Relaxed structures: ScTaO4

In ScTaO4, a fraction x of the Ta atoms was replaced by Nb. Every composition used one cell of 12 atoms with 2 of these sites, and the atoms and the lattice relaxed.

Sc2TaNbO8 (I-4), unstable to distortion according to a learned potential, relaxed in PBE (Quantum ESPRESSO):
{"group": "I-4", "cell": {"a": 5.031, "c": 10.607}, "sites": [["Nb", "2b", 0, 0, 0.5], ["O", "8g", 0.2007, 0.758, 0.8408], ["O", "8g", 0.2026, 0.2525, 0.4091], ["Sc", "2a", 0, 0, 0], ["Sc", "2c", 0, 0.5, 0.25], ["Ta", "2d", 0, 0.5, 0.75]]}
